Relaxed structures: NbN

In NbN, a fraction x of the N atoms was replaced by C. Every composition used one cell of 16 atoms with 8 of these sites, and the atoms and the lattice relaxed.

Nb2CN (Pnnm), relaxed in PBE (VASP):
{"group": "Pnnm", "cell": {"a": 5.268, "b": 5.477, "c": 3.036}, "sites": [["C", "2c", 0, 0.5, 0], ["N", "2a", 0, 0, 0], ["Nb", "4g", 0.1668, 0.7453, 0.5]]}
